HfSnS4 (Pc)

The starting structure is that of HfO2 (Pca2_1), with O replaced by S and half of the Hf replaced by Sn in one ordered arrangement.

Method
We optimised the atoms and lattice with plane-wave PBEsol in Quantum ESPRESSO, keeping the symmetry. We then ran the hybrid PBE0@PBE (GPAW) on the result. For comparison we relaxed it with the machine-learned potential MACE-MPA-0.

Computing times, on virtual CPUs of a shared server
Method | k-points | One run
PBEsol (Quantum ESPRESSO) | 4×4×4 | 3.8 min on 8 CPUs
PBE0@PBE (GPAW) | 3×2×2 | not given
MACE-MPA-0 | n/a | under 1 s on 1 CPU
One run is the wall time to compute the 12-atom cell from scratch, at fixed geometry with those k-points, plus any analysis of its bands, orbitals and charges, which differs between methods.

The formation energy's elemental references include the S8 molecule.

Structure
The crystal is monoclinic, Pc (No. 7), with a = 5.963 Å, b = 6.302 Å, c = 6.364 Å, β = 93.0°. Its sites are S 2a (0.105, 0.381, 0.382), 2a (0.391, 0.061, 0.073), 2a (0.558, 0.465, 0.495), 2a (0.889, 0.148, 0.823); Sn 2a (0.763, 0.223, 0.198); Hf 2a (0.293, 0.712, 0.255). Hf has 7 S at 2.52 to 2.64 Å; Sn has 6 S at 2.51 to 2.76 Å.

Properties
Property | Method and value
Band gap (eV) | PBEsol gives 0.34, PBE0@PBE gives 1.64
Formation energy (eV/atom) | PBEsol gives −0.925, MACE-MPA-0 gives −0.825
Volume per atom (Å³) | PBEsol gives 19.90, MACE-MPA-0 gives 20.55
Bulk modulus (GPa) | MACE-MPA-0 gives 77
Shear modulus (GPa) | MACE-MPA-0 gives 31
Debye temperature from elasticity (K) | MACE-MPA-0 gives 283
Highest TO phonon at Γ (cm⁻¹) | MACE-MPA-0 gives 328

In PBEsol the gap is indirect; the valence edge is mainly S p; the conduction edge is mainly S p and Sn s.

Stability
At 0 K, PBEsol in the program VASP finds no imaginary vibration at the zone centre.